Relaxed structures: Hg2Br3I

Hydrostatic pressure was applied to Hg2Br3I. The atoms and the lattice relaxed at each pressure.

Hg2Br3I (Cm), relaxed in rVV10 (our DFT code):
{"group": "Cm", "cell": {"a": 7.158, "b": 4.503, "c": 12.571, "beta": 90.2}, "sites": [["Br", "2a", 0.0462, 0, 0.6476], ["Br", "2a", 0.2266, 0.5, 0.8683], ["Br", "2a", 0.2746, 0, 0.1309], ["Hg", "2a", 0.0031, 0, 0.9979], ["Hg", "2a", 0.3202, 0, 0.5151], ["I", "2a", 0.0939, 0.5, 0.3649]]}

Hg2Br3I (Cm), relaxed in r2SCAN+D3(BJ) (our DFT code):
{"group": "Cm", "cell": {"a": 7.045, "b": 4.579, "c": 12.802, "beta": 90.07}, "sites": [["Br", "2a", 0.0561, 0, 0.6436], ["Br", "2a", 0.231, 0.5, 0.8728], ["Br", "2a", 0.2647, 0, 0.1259], ["Hg", "2a", 0.0005, 0, 0.9976], ["Hg", "2a", 0.3213, 0, 0.5143], ["I", "2a", 0.091, 0.5, 0.3704]]}

Hg2Br3I (Cm), relaxed in LDA (VASP):
{"group": "Cm", "cell": {"a": 6.901, "b": 4.313, "c": 12.155, "beta": 90.35}, "sites": [["Br", "2a", 0.0275, 0, 0.6444], ["Br", "2a", 0.2107, 0.5, 0.8714], ["Br", "2a", 0.2928, 0, 0.1287], ["Hg", "2a", 0.0042, 0, 0.9982], ["Hg", "2a", 0.3177, 0, 0.5142], ["I", "2a", 0.1117, 0.5, 0.3678]]}

Hg2Br3I (Cm), relaxed in BEEF-vdW (VASP):
{"group": "Cm", "cell": {"a": 7.372, "b": 5.092, "c": 13.497, "beta": 90.28}, "sites": [["Br", "2a", 0.0797, 0, 0.6411], ["Br", "2a", 0.2392, 0.5, 0.8744], ["Br", "2a", 0.2424, 0, 0.1236], ["Hg", "2a", 0.3271, 0, 0.5134], ["Hg", "2a", 0.4926, 0.5, 0.9978], ["I", "2a", 0.0837, 0.5, 0.3744]]}

Hg2Br3I (Cm), relaxed in r2SCAN+rVV10 (VASP):
{"group": "Cm", "cell": {"a": 7.054, "b": 4.497, "c": 12.776, "beta": 90.01}, "sites": [["Br", "2a", 0.0525, 0, 0.6444], ["Br", "2a", 0.2299, 0.5, 0.8721], ["Br", "2a", 0.2686, 0, 0.1266], ["Hg", "2a", 0.0019, 0, 0.9975], ["Hg", "2a", 0.3206, 0, 0.5146], ["I", "2a", 0.0912, 0.5, 0.3694]]}

Hg2Br3I (Cm), at 0.5 GPa, relaxed in HSE06+D3 (VASP):
{"group": "Cm", "cell": {"a": 7.097, "b": 4.618, "c": 12.75, "beta": 90.11}, "sites": [["Br", "2a", 0.0618, 0, 0.6432], ["Br", "2a", 0.2343, 0.5, 0.873], ["Br", "2a", 0.2594, 0, 0.1272], ["Hg", "2a", 0.3218, 0, 0.5132], ["Hg", "2a", 0.4992, 0.5, 0.9985], ["I", "2a", 0.0881, 0.5, 0.3696]]}

Hg2Br3I (Cm), at 0.5 GPa, relaxed in rVV10 (our DFT code):
{"group": "Cm", "cell": {"a": 7.136, "b": 4.41, "c": 12.456, "beta": 90.19}, "sites": [["Br", "2a", 0.0427, 0, 0.6487], ["Br", "2a", 0.2237, 0.5, 0.867], ["Br", "2a", 0.278, 0, 0.1319], ["Hg", "2a", 0.0031, 0, 0.9978], ["Hg", "2a", 0.3205, 0, 0.5155], ["I", "2a", 0.0966, 0.5, 0.3637]]}

Hg2Br3I (Cm), at 0.5 GPa, relaxed in r2SCAN+D3(BJ) (our DFT code):
{"group": "Cm", "cell": {"a": 7.029, "b": 4.449, "c": 12.641, "beta": 90.07}, "sites": [["Br", "2a", 0.0531, 0, 0.6455], ["Br", "2a", 0.2303, 0.5, 0.8709], ["Br", "2a", 0.2676, 0, 0.1278], ["Hg", "2a", 0.0016, 0, 0.9976], ["Hg", "2a", 0.3208, 0, 0.5147], ["I", "2a", 0.0912, 0.5, 0.3682]]}

Hg2Br3I (Cm), at 0.5 GPa, relaxed in LDA (VASP):
{"group": "Cm", "cell": {"a": 6.883, "b": 4.227, "c": 12.029, "beta": 90.44}, "sites": [["Br", "2a", 0.0216, 0, 0.6454], ["Br", "2a", 0.202, 0.5, 0.8702], ["Br", "2a", 0.2985, 0, 0.1294], ["Hg", "2a", 0.0022, 0, 0.9982], ["Hg", "2a", 0.3198, 0, 0.5146], ["I", "2a", 0.1204, 0.5, 0.3668]]}

Hg2Br3I (Cm), at 0.5 GPa, relaxed in BEEF-vdW (VASP):
{"group": "Cm", "cell": {"a": 7.244, "b": 4.844, "c": 13.215, "beta": 90.35}, "sites": [["Br", "2a", 0.0705, 0, 0.6424], ["Br", "2a", 0.2305, 0.5, 0.8729], ["Br", "2a", 0.2513, 0, 0.1258], ["Hg", "2a", 0.3285, 0, 0.514], ["Hg", "2a", 0.4928, 0.5, 0.998], ["I", "2a", 0.0909, 0.5, 0.3715]]}

Hg2Br3I (Cm), at 0.5 GPa, relaxed in r2SCAN+rVV10 (VASP):
{"group": "Cm", "cell": {"a": 7.036, "b": 4.389, "c": 12.625, "beta": 90.01}, "sites": [["Br", "2a", 0.0497, 0, 0.6461], ["Br", "2a", 0.2282, 0.5, 0.8702], ["Br", "2a", 0.2711, 0, 0.1282], ["Hg", "2a", 0.0022, 0, 0.9975], ["Hg", "2a", 0.3208, 0, 0.5151], ["I", "2a", 0.0927, 0.5, 0.3676]]}

Hg2Br3I (Cm), at 1 GPa, relaxed in HSE06+D3 (VASP):
{"group": "Cm", "cell": {"a": 7.059, "b": 4.494, "c": 12.568, "beta": 90.15}, "sites": [["Br", "2a", 0.0575, 0, 0.6448], ["Br", "2a", 0.2316, 0.5, 0.8712], ["Br", "2a", 0.2636, 0, 0.1288], ["Hg", "2a", 0.322, 0, 0.5138], ["Hg", "2a", 0.4999, 0.5, 0.9985], ["I", "2a", 0.0901, 0.5, 0.3676]]}

Hg2Br3I (Cm), at 1 GPa, relaxed in rVV10 (our DFT code):
{"group": "Cm", "cell": {"a": 7.111, "b": 4.34, "c": 12.357, "beta": 90.16}, "sites": [["Br", "2a", 0.039, 0, 0.6496], ["Br", "2a", 0.2199, 0.5, 0.8662], ["Br", "2a", 0.2818, 0, 0.1325], ["Hg", "2a", 0.0029, 0, 0.9979], ["Hg", "2a", 0.3208, 0, 0.5157], ["I", "2a", 0.1002, 0.5, 0.3628]]}

Hg2Br3I (Cm), at 1 GPa, relaxed in r2SCAN+D3(BJ) (our DFT code):
{"group": "Cm", "cell": {"a": 7.01, "b": 4.352, "c": 12.524, "beta": 90.07}, "sites": [["Br", "2a", 0.05, 0, 0.6467], ["Br", "2a", 0.2287, 0.5, 0.8695], ["Br", "2a", 0.2706, 0, 0.129], ["Hg", "2a", 0.0021, 0, 0.9976], ["Hg", "2a", 0.3207, 0, 0.5151], ["I", "2a", 0.0925, 0.5, 0.3668]]}

Hg2Br3I (Cm), at 1 GPa, relaxed in BEEF-vdW (VASP):
{"group": "Cm", "cell": {"a": 7.211, "b": 4.642, "c": 13.039, "beta": 90.39}, "sites": [["Br", "2a", 0.0617, 0, 0.6436], ["Br", "2a", 0.2321, 0.5, 0.8715], ["Br", "2a", 0.2598, 0, 0.1282], ["Hg", "2a", 0.3244, 0, 0.514], ["Hg", "2a", 0.498, 0.5, 0.9984], ["I", "2a", 0.0886, 0.5, 0.369]]}

Hg2Br3I (Cm), at 1 GPa, relaxed in r2SCAN+rVV10 (VASP):
{"group": "Cm", "cell": {"a": 7.018, "b": 4.305, "c": 12.512, "beta": 90.0}, "sites": [["Br", "2a", 0.0465, 0, 0.3528], ["Br", "2a", 0.2265, 0.5, 0.1309], ["Br", "2a", 0.274, 0, 0.8706], ["Hg", "2a", 0.0028, 0, 0.0024], ["Hg", "2a", 0.3205, 0, 0.4848], ["I", "2a", 0.0942, 0.5, 0.6338]]}

Hg2Br3I (Cm), at 2 GPa, relaxed in HSE06+D3 (VASP):
{"group": "Cm", "cell": {"a": 6.996, "b": 4.33, "c": 12.31, "beta": 90.17}, "sites": [["Br", "2a", 0.0491, 0, 0.6469], ["Br", "2a", 0.2263, 0.5, 0.869], ["Br", "2a", 0.2716, 0, 0.1307], ["Hg", "2a", 0.001, 0, 0.9984], ["Hg", "2a", 0.3217, 0, 0.5145], ["I", "2a", 0.095, 0.5, 0.3652]]}

Hg2Br3I (Cm), at 2 GPa, relaxed in rVV10 (our DFT code):
{"group": "Cm", "cell": {"a": 7.059, "b": 4.234, "c": 12.189, "beta": 90.07}, "sites": [["Br", "2a", 0.0302, 0, 0.6507], ["Br", "2a", 0.2092, 0.5, 0.8652], ["Br", "2a", 0.2911, 0, 0.1331], ["Hg", "2a", 0.0017, 0, 0.998], ["Hg", "2a", 0.3218, 0, 0.5159], ["I", "2a", 0.1107, 0.5, 0.3618]]}

Hg2Br3I (Cm), at 2 GPa, relaxed in r2SCAN+D3(BJ) (our DFT code):
{"group": "Cm", "cell": {"a": 6.966, "b": 4.222, "c": 12.334, "beta": 90.08}, "sites": [["Br", "2a", 0.0439, 0, 0.6484], ["Br", "2a", 0.224, 0.5, 0.8677], ["Br", "2a", 0.2766, 0, 0.1307], ["Hg", "2a", 0.0025, 0, 0.9976], ["Hg", "2a", 0.3207, 0, 0.5155], ["I", "2a", 0.0969, 0.5, 0.3649]]}

Hg2Br3I (Cm), at 2 GPa, relaxed in BEEF-vdW (VASP):
{"group": "Cm", "cell": {"a": 7.146, "b": 4.416, "c": 12.715, "beta": 90.28}, "sites": [["Br", "2a", 0.0503, 0, 0.646], ["Br", "2a", 0.2287, 0.5, 0.8692], ["Br", "2a", 0.2704, 0, 0.1313], ["Hg", "2a", 0.0017, 0, 0.9987], ["Hg", "2a", 0.3216, 0, 0.5142], ["I", "2a", 0.092, 0.5, 0.3653]]}

Hg2Br3I (Cm), at 2 GPa, relaxed in r2SCAN+rVV10 (VASP):
{"group": "Cm", "cell": {"a": 6.97, "b": 4.194, "c": 12.323, "beta": 90.05}, "sites": [["Br", "2a", 0.0399, 0, 0.3512], ["Br", "2a", 0.22, 0.5, 0.1324], ["Br", "2a", 0.281, 0, 0.8693], ["Hg", "2a", 0.0025, 0, 0.0024], ["Hg", "2a", 0.3208, 0, 0.4844], ["I", "2a", 0.1004, 0.5, 0.6355]]}
